Relaxed structures: RhCoNi2Ag2

In RhCoNi2Ag2, every Ag atom was replaced by Cu or Pt. Each began in the structure of RhCoNi2Ag2, and the atoms and the lattice relaxed within its symmetry.

RhCoNi2Ag2 (started in Cm), spin-polarized, relaxed in r2SCAN (doubtful: it relaxed to a cell whose proportions differ from the given one's by over 8%):
6
Lattice="0.0006 -2.7843 0.0005 5.2298 1.391 0.1121 -1.6271 -0.0007 5.5747" pbc="T T T"
Ag 1.769 0 0.577
Ag 4.653 -0.001 1.403
Ni 2.791 -1.393 2.671
Rh 0.733 -0.001 3.362
Co 3.983 -0.001 4.22
Ni 2.11 -1.394 4.941

RhCoNi2Cu2 (started in Cm), spin-polarized, relaxed in r2SCAN (doubtful):
6
Lattice="-0.0007 -2.5648 0.0008 4.6859 1.2836 -0.015 -1.5971 -0.0019 5.8005" pbc="T T T"
Cu 1.607 0.001 0.762
Cu 4.098 0 1.095
Ni 2.633 -1.282 2.758
Rh 0.474 -0.001 3.108
Co -1.074 -1.283 4.635
Ni 1.526 -1.284 5.001

RhCoNi2Pt2 (started in Cm), spin-polarized, relaxed in r2SCAN:
6
Lattice="0.0001 -2.6864 0.0009 4.9716 1.3431 0.0562 -1.6103 -0.0018 5.8195" pbc="T T T"
Pt 1.716 0.001 0.726
Pt 4.355 -0.001 1.201
Ni 2.818 -1.344 2.85
Rh 0.556 -0.002 3.229
Co -1.101 -1.344 4.614
Ni 1.74 -1.345 5.01

RhCoNi2Pt2 (P1), held on the lattice of RhCoNi2Ag2, spin-polarized, relaxed in PBEsol:
6
Lattice="0.0001 -2.6681 0.0006 4.9349 1.3339 0.0068 -1.6561 -0.0014 5.9821" pbc="T T T"
Pt 1.702 0 0.748
Pt 4.311 0 1.174
Ni 2.784 -1.335 2.912
Rh 0.498 -0.001 3.266
Co -1.112 -1.335 4.768
Ni 1.653 -1.336 5.102

RhCoNi2Pt2 (P1), held on the lattice of RhCoNi2Ag2, spin-polarized, relaxed in r2SCAN (doubtful: it relaxed to a cell whose proportions differ from the given one's by over 8%):
6
Lattice="0.0005 -2.7848 0.0006 5.2302 1.3914 0.1127 -1.6264 -0.0012 5.5733" pbc="T T T"
Pt 1.769 0 0.594
Pt 4.631 -0.002 1.339
Ni 2.878 -1.393 2.665
Rh 0.727 -0.001 3.206
Co -1.176 -1.393 4.322
Ni 1.985 -1.394 4.933
